Relaxed structures: WMo2

A uniaxial stress strained WMo2 along [001]. Positive strain is tensile. Indices refer to the conventional cell of the ordered crystal (Fmmm). On the cubic axes of the simpler crystal in which Mo and W aren't told apart, [001] is of the type <110>. The atoms and the rest of the lattice relaxed, so that the only stress is the imposed one.

WMo2 (Fmmm), +1.5% uniaxial strain along [001], relaxed in PBEsol (Quantum ESPRESSO):
{"group": "Fmmm", "cell": {"a": 3.126, "b": 4.415, "c": 13.498}, "sites": [["Mo", "8i", 0, 0, 0.333], ["W", "4a", 0, 0, 0]]}

WMo2 (Fmmm), +3% uniaxial strain along [001], relaxed in PBEsol (Quantum ESPRESSO):
{"group": "Fmmm", "cell": {"a": 3.116, "b": 4.392, "c": 13.697}, "sites": [["Mo", "8i", 0, 0, 0.3331], ["W", "4a", 0, 0, 0]]}

WMo2 (Fmmm), +4.5% uniaxial strain along [001], relaxed in PBEsol (Quantum ESPRESSO):
{"group": "Fmmm", "cell": {"a": 3.108, "b": 4.369, "c": 13.897}, "sites": [["Mo", "8i", 0, 0, 0.3331], ["W", "4a", 0, 0, 0]]}

WMo2 (Fmmm), +4.5% uniaxial strain along [001], other dimensions held, relaxed in PBEsol (Quantum ESPRESSO):
{"group": "Fmmm", "cell": {"a": 3.138, "b": 4.439, "c": 13.897}, "sites": [["Mo", "8i", 0, 0, 0.3332], ["W", "4a", 0, 0, 0]]}
